Relaxed structures: Pb8SSe3Te4

In Pb8SSe3Te4, every Pb atom was replaced by Ge or Sn. Each began in the structure of Pb8SSe3Te4, and the atoms and the lattice relaxed within its symmetry.

Pb8SSe3Te4 (R-3m), relaxed in r2SCAN (our DFT code):
{"group": "R-3m", "cell": {"a": 8.954, "c": 21.895}, "sites": [["Pb", "6c", 0, 0, 0.2445], ["Pb", "18h", 0.0045, 0.5022, 0.2436], ["S", "3b", 0, 0, 0.5], ["Se", "9d", 0, 0.5, 0.5], ["Te", "3a", 0, 0, 0], ["Te", "9e", 0, 0.5, 0]]}

Pb8SSe3Te4 (R-3m), relaxed in GAM (VASP):
{"group": "R-3m", "cell": {"a": 9.246, "c": 22.674}, "sites": [["Pb", "6c", 0, 0, 0.2448], ["Pb", "18h", 0.0049, 0.5025, 0.2439], ["S", "3b", 0, 0, 0.5], ["Se", "9d", 0, 0.5, 0.5], ["Te", "3a", 0, 0, 0], ["Te", "9e", 0, 0.5, 0]]}

Pb8SSe3Te4 (R-3m), relaxed in rev-vdW-DF2 (CP2K):
{"group": "R-3m", "cell": {"a": 9.021, "c": 22.086}, "sites": [["Pb", "6c", 0, 0, 0.2444], ["Pb", "18h", 0.0045, 0.5022, 0.2435], ["S", "3b", 0, 0, 0.5], ["Se", "9d", 0, 0.5, 0.5], ["Te", "3a", 0, 0, 0], ["Te", "9e", 0, 0.5, 0]]}

Ge8SSe3Te4 (R-3m), unstable to distortion according to a learned potential, relaxed in PBEsol (our DFT code):
{"group": "R-3m", "cell": {"a": 8.103, "c": 19.68}, "sites": [["Ge", "6c", 0, 0, 0.244], ["Ge", "18h", 0.0053, 0.5026, 0.2429], ["S", "3b", 0, 0, 0.5], ["Se", "9d", 0, 0.5, 0.5], ["Te", "3a", 0, 0, 0], ["Te", "9e", 0, 0.5, 0]]}

Ge8SSe3Te4 (R-3m), unstable to distortion according to a learned potential, relaxed in GAM (VASP):
{"group": "R-3m", "cell": {"a": 8.488, "c": 20.76}, "sites": [["Ge", "6c", 0, 0, 0.2452], ["Ge", "18h", 0.0048, 0.5024, 0.2441], ["S", "3b", 0, 0, 0.5], ["Se", "9d", 0, 0.5, 0.5], ["Te", "3a", 0, 0, 0], ["Te", "9e", 0, 0.5, 0]]}

Ge8SSe3Te4 (R-3m), unstable to distortion according to a learned potential, relaxed in rev-vdW-DF2 (CP2K):
{"group": "R-3m", "cell": {"a": 8.303, "c": 20.226}, "sites": [["Ge", "6c", 0, 0, 0.244], ["Ge", "18h", 0.005, 0.5025, 0.2429], ["S", "3b", 0, 0, 0.5], ["Se", "9d", 0, 0.5, 0.5], ["Te", "3a", 0, 0, 0], ["Te", "9e", 0, 0.5, 0]]}

Sn8SSe3Te4 (R-3m), relaxed in PBEsol (our DFT code):
{"group": "R-3m", "cell": {"a": 8.624, "c": 20.898}, "sites": [["S", "3b", 0, 0, 0.5], ["Se", "9d", 0, 0.5, 0.5], ["Sn", "6c", 0, 0, 0.2439], ["Sn", "18h", 0.0052, 0.5026, 0.2428], ["Te", "3a", 0, 0, 0], ["Te", "9e", 0, 0.5, 0]]}

Sn8SSe3Te4 (R-3m), relaxed in GAM (VASP):
{"group": "R-3m", "cell": {"a": 9.055, "c": 22.164}, "sites": [["S", "3b", 0, 0, 0.5], ["Se", "9d", 0, 0.5, 0.5], ["Sn", "6c", 0, 0, 0.245], ["Sn", "18h", 0.0048, 0.5024, 0.2439], ["Te", "3a", 0, 0, 0], ["Te", "9e", 0, 0.5, 0]]}

Sn8SSe3Te4 (R-3m), relaxed in rev-vdW-DF2 (CP2K):
{"group": "R-3m", "cell": {"a": 8.829, "c": 21.646}, "sites": [["S", "3b", 0, 0, 0.5], ["Se", "9d", 0, 0.5, 0.5], ["Sn", "6c", 0, 0, 0.2442], ["Sn", "18h", 0.0048, 0.5024, 0.2432], ["Te", "3a", 0, 0, 0], ["Te", "9e", 0, 0.5, 0]]}

Sn8SSe3Te4 (R-3m), held on the lattice of Pb8SSe3Te4, relaxed in r2SCAN (our DFT code):
{"group": "R-3m", "cell": {"a": 8.954, "c": 21.897}, "sites": [["S", "3b", 0, 0, 0.5], ["Se", "9d", 0, 0.5, 0.5], ["Sn", "6c", 0, 0, 0.2445], ["Sn", "18h", 0.0045, 0.5022, 0.2437], ["Te", "3a", 0, 0, 0], ["Te", "9e", 0, 0.5, 0]]}

Sn8SSe3Te4 (R-3m), held on the lattice of Pb8SSe3Te4, relaxed in PBEsol (our DFT code):
{"group": "R-3m", "cell": {"a": 8.835, "c": 21.602}, "sites": [["S", "3b", 0, 0, 0.5], ["Se", "9d", 0, 0.5, 0.5], ["Sn", "6c", 0, 0, 0.2442], ["Sn", "18h", 0.0049, 0.5025, 0.2432], ["Te", "3a", 0, 0, 0], ["Te", "9e", 0, 0.5, 0]]}

Sn8SSe3Te4 (R-3m), held on the lattice of Pb8SSe3Te4, relaxed in GAM (VASP):
{"group": "R-3m", "cell": {"a": 9.246, "c": 22.676}, "sites": [["S", "3b", 0, 0, 0.5], ["Se", "9d", 0, 0.5, 0.5], ["Sn", "6c", 0, 0, 0.245], ["Sn", "18h", 0.0048, 0.5024, 0.2441], ["Te", "3a", 0, 0, 0], ["Te", "9e", 0, 0.5, 0]]}

Sn8SSe3Te4 (R-3m), held on the lattice of Pb8SSe3Te4, relaxed in rev-vdW-DF2 (CP2K):
{"group": "R-3m", "cell": {"a": 9.021, "c": 22.084}, "sites": [["S", "3b", 0, 0, 0.5], ["Se", "9d", 0, 0.5, 0.5], ["Sn", "6c", 0, 0, 0.2444], ["Sn", "18h", 0.0046, 0.5023, 0.2434], ["Te", "3a", 0, 0, 0], ["Te", "9e", 0, 0.5, 0]]}
